Relaxed structures: W5Si3

In W5Si3, one W atom in 20 (15-fold site) was replaced by Hf or Bi. All runs used one cell of 32 atoms, in which the atoms and the lattice relaxed.

Hf substituting for W (15-fold site) in W5Si3 (C2/c), 1 in 20, relaxed in r2SCAN:
32
Lattice="-4.8293 4.824 -2.4787 -4.8231 -4.8188 -2.4804 -0.0023 0.0018 9.9226" pbc="T T T"
W -5.576 -2.673 -2.519
W -7.499 -0.676 -2.487
Si -6.377 1.625 -2.482
Si -4.835 4.799 -1.256
W -4.816 -0.002 -1.238
Hf -4.084 -2.661 0.007
Si -6.481 -1.593 -0.019
W -2.12 -0.702 0.001
W -7.503 0.724 0.025
Si -3.219 1.633 0.01
W -5.579 2.657 0.001
W -4.827 -0.002 1.246
Si -4.842 4.787 1.267
W -5.568 -2.675 2.528
Si -3.207 -1.596 2.504
W -7.494 -0.725 2.485
W -2.132 0.766 2.495
Si -6.455 1.62 2.478
W -4.116 2.645 2.489
W -4.834 0.008 3.723
Si -4.837 4.811 3.73
W -7.503 0.73 4.944
W -4.089 -2.671 4.957
Si -6.435 -1.616 4.972
W -2.169 -0.725 4.959
Si -3.217 1.626 4.959
W -5.572 2.66 4.966
W -4.82 -0.004 6.196
Si -4.83 4.822 6.192
Si -3.212 -1.607 7.425
W -2.163 0.741 7.431
W -4.074 2.675 7.433

Hf substituting for W (15-fold site) in W5Si3 (C2/c), 1 in 20, relaxed in PBEsol:
32
Lattice="-4.8177 4.8122 -2.4725 -4.8113 -4.8066 -2.4742 -0.0021 0.0018 9.8972" pbc="T T T"
W -5.56 -2.662 -2.511
W -7.474 -0.673 -2.481
Si -6.368 1.626 -2.477
Si -4.823 4.787 -1.252
W -4.806 0 -1.235
Hf -4.076 -2.654 0.006
Si -6.464 -1.593 -0.016
W -2.122 -0.696 0.002
W -7.479 0.721 0.022
Si -3.208 1.633 0.009
W -5.562 2.646 0.002
W -4.815 -0.001 1.243
Si -4.829 4.777 1.262
W -5.552 -2.663 2.519
Si -3.197 -1.596 2.495
W -7.471 -0.72 2.478
W -2.133 0.758 2.49
Si -6.442 1.619 2.469
W -4.107 2.635 2.482
W -4.823 0.009 3.713
Si -4.825 4.799 3.719
W -4.083 -2.659 4.944
W -2.168 -0.721 4.946
W -7.48 0.725 4.933
Si -3.205 1.625 4.948
Si -6.423 -1.615 4.956
W -5.554 2.649 4.953
W -4.809 -0.005 6.18
Si -4.818 4.811 6.176
Si -3.202 -1.607 7.41
W -2.163 0.734 7.411
W -4.068 2.664 7.415

Hf substituting for W (15-fold site) in W5Si3 (C2/c), 1 in 20, relaxed in HSE06:
32
Lattice="-4.8203 4.8145 -2.4751 -4.8152 -4.8104 -2.4769 -0.0019 0.002 9.9077" pbc="T T T"
W -5.567 -2.665 -2.517
W -7.488 -0.673 -2.485
Si -6.363 1.619 -2.481
Si -4.828 4.789 -1.256
W -4.807 -0.005 -1.237
Hf -4.077 -2.653 0.007
Si -6.471 -1.589 -0.022
W -2.113 -0.704 0.002
W -7.489 0.72 0.026
Si -3.214 1.629 0.01
W -5.573 2.649 0.002
W -4.82 -0.003 1.244
Si -4.835 4.777 1.266
W -5.56 -2.671 2.526
Si -3.199 -1.592 2.495
W -7.478 -0.728 2.482
W -2.129 0.774 2.491
Si -6.443 1.614 2.477
W -4.109 2.636 2.485
W -4.824 0.005 3.717
Si -4.83 4.8 3.725
W -4.077 -2.665 4.949
W -7.488 0.727 4.936
Si -6.42 -1.613 4.966
W -2.167 -0.725 4.952
Si -3.213 1.623 4.952
W -5.567 2.65 4.957
W -4.809 -0.006 6.186
Si -4.821 4.813 6.182
Si -3.204 -1.602 7.416
W -2.163 0.748 7.421
W -4.062 2.668 7.421

Hf substituting for W (15-fold site) in W5Si3 (C2/c), 1 in 20, relaxed in HISS:
32
Lattice="-4.8021 4.7974 -2.4651 -4.7967 -4.7931 -2.4673 -0.0031 0.0023 9.8708" pbc="T T T"
W -5.545 -2.66 -2.507
W -7.464 -0.671 -2.476
Si -6.339 1.61 -2.473
W -4.789 -0.005 -1.232
Si -4.81 4.773 -1.25
Hf -4.061 -2.645 0.008
Si -6.445 -1.582 -0.021
W -2.1 -0.704 0
W -7.467 0.717 0.028
Si -3.204 1.622 0.013
W -5.555 2.644 0.002
W -4.8 -0.006 1.24
Si -4.818 4.761 1.261
W -5.54 -2.667 2.518
Si -3.188 -1.585 2.491
W -7.454 -0.728 2.474
W -2.117 0.774 2.481
Si -6.418 1.605 2.462
W -4.095 2.631 2.477
W -4.808 0.008 3.704
Si -4.812 4.783 3.712
W -4.059 -2.66 4.931
Si -6.394 -1.605 4.948
W -2.154 -0.723 4.935
W -7.464 0.725 4.918
Si -3.205 1.616 4.933
W -5.55 2.645 4.94
W -4.791 -0.005 6.164
Si -4.802 4.797 6.16
Si -3.193 -1.593 7.388
W -2.151 0.751 7.396
W -4.047 2.663 7.392

Bi substituting for W (15-fold site) in W5Si3 (C2/c), 1 in 20, relaxed in r2SCAN:
32
Lattice="-4.8583 4.8535 -2.5038 -4.8298 -4.8224 -2.4987 0.0032 -0.0053 9.9989" pbc="T T T"
W -5.52 -2.692 -2.496
W -7.526 -0.658 -2.506
Si -6.368 1.632 -2.497
W -4.807 0.039 -1.26
Si -4.822 4.812 -1.277
Si -6.624 -1.573 -0.093
W -5.642 2.674 -0.056
Bi -4.106 -2.473 0.026
W -2.08 -0.623 0.014
Si -3.217 1.678 0.018
W -7.543 0.729 0.062
W -4.865 0.056 1.261
Si -4.847 4.786 1.277
W -5.512 -2.715 2.538
W -7.506 -0.737 2.474
W -2.177 0.766 2.512
Si -6.526 1.634 2.496
W -4.225 2.63 2.511
Si -3.203 -1.581 2.703
W -4.879 0.034 3.754
Si -4.87 4.788 3.762
W -7.519 0.686 4.937
W -4.125 -2.705 4.994
Si -6.433 -1.628 5.021
W -2.166 -0.716 4.995
Si -3.211 1.636 4.992
W -5.621 2.653 5.056
W -4.835 0.008 6.229
Si -4.85 4.818 6.23
Si -3.188 -1.615 7.301
W -2.152 0.749 7.482
W -4.048 2.672 7.472

Bi substituting for W (15-fold site) in W5Si3 (C2/c), 1 in 20, relaxed in PBEsol:
32
Lattice="-4.847 4.841 -2.4969 -4.8205 -4.8128 -2.4936 0.0044 -0.0033 9.9726" pbc="T T T"
W -5.514 -2.681 -2.495
W -7.502 -0.657 -2.497
Si -6.356 1.632 -2.492
W -4.798 0.038 -1.257
Si -4.811 4.798 -1.271
Si -6.611 -1.571 -0.078
W -5.623 2.66 -0.055
Bi -4.095 -2.472 0.023
W -2.08 -0.617 0.013
Si -3.208 1.675 0.012
W -7.523 0.731 0.052
W -4.853 0.058 1.257
Si -4.837 4.772 1.272
W -5.504 -2.702 2.528
W -7.486 -0.731 2.467
W -2.178 0.758 2.507
Si -6.514 1.632 2.488
W -4.216 2.619 2.506
Si -3.196 -1.58 2.69
W -4.87 0.031 3.743
Si -4.857 4.779 3.751
W -7.496 0.685 4.932
W -4.12 -2.694 4.98
Si -6.423 -1.628 5.009
W -2.165 -0.713 4.979
Si -3.201 1.635 4.974
W -5.599 2.643 5.041
W -4.822 0.009 6.213
Si -4.834 4.809 6.214
Si -3.178 -1.615 7.284
W -2.15 0.74 7.461
W -4.043 2.662 7.455

Bi substituting for W (15-fold site) in W5Si3 (C2/c), 1 in 20, relaxed in HSE06:
32
Lattice="-4.8499 4.8446 -2.4988 -4.8198 -4.8125 -2.4948 0.0019 -0.0041 9.9834" pbc="T T T"
W -5.502 -2.69 -2.488
W -7.514 -0.654 -2.502
Si -6.363 1.624 -2.495
W -4.803 0.04 -1.258
Si -4.815 4.808 -1.27
Si -6.613 -1.571 -0.095
W -5.641 2.67 -0.055
Bi -4.098 -2.456 0.028
W -2.073 -0.627 0.012
Si -3.211 1.674 0.014
W -7.528 0.726 0.067
W -4.857 0.056 1.258
Si -4.837 4.78 1.275
W -5.493 -2.711 2.534
W -7.491 -0.739 2.469
W -2.177 0.773 2.51
Si -6.514 1.628 2.491
W -4.221 2.623 2.509
Si -3.197 -1.574 2.69
W -4.87 0.035 3.748
Si -4.865 4.777 3.757
W -7.505 0.683 4.934
W -4.111 -2.697 4.988
Si -6.414 -1.623 5.015
W -2.167 -0.718 4.99
Si -3.205 1.636 4.979
W -5.622 2.643 5.053
W -4.824 0.01 6.22
Si -4.844 4.81 6.221
Si -3.182 -1.604 7.304
W -2.152 0.762 7.469
W -4.038 2.667 7.458

Bi substituting for W (15-fold site) in W5Si3 (C2/c), 1 in 20, relaxed in HISS:
32
Lattice="-4.8313 4.827 -2.4869 -4.8001 -4.7939 -2.4831 -0.0008 -0.0039 9.9415" pbc="T T T"
Si -9.595 0.001 -3.746
W -5.473 -2.684 -2.474
W -7.488 -0.657 -2.489
Si -6.344 1.612 -2.482
W -4.787 0.039 -1.251
Si -6.584 -1.568 -0.08
W -5.623 2.667 -0.056
Bi -4.081 -2.438 0.026
W -2.06 -0.631 0.013
Si -3.2 1.666 0.017
W -7.501 0.72 0.071
W -4.839 0.057 1.254
Si -4.817 4.767 1.268
W -5.468 -2.704 2.515
W -7.469 -0.738 2.46
W -2.167 0.772 2.5
Si -6.489 1.62 2.488
W -4.207 2.62 2.5
Si -3.183 -1.569 2.677
W -4.85 0.035 3.734
Si -4.851 4.762 3.742
W -7.479 0.675 4.912
W -4.091 -2.688 4.967
Si -6.386 -1.617 4.995
W -2.157 -0.715 4.97
Si -3.196 1.631 4.961
W -5.61 2.638 5.035
W -4.807 0.011 6.196
Si -4.832 4.794 6.196
Si -3.171 -1.594 7.276
W -2.145 0.768 7.437
W -4.026 2.663 7.425
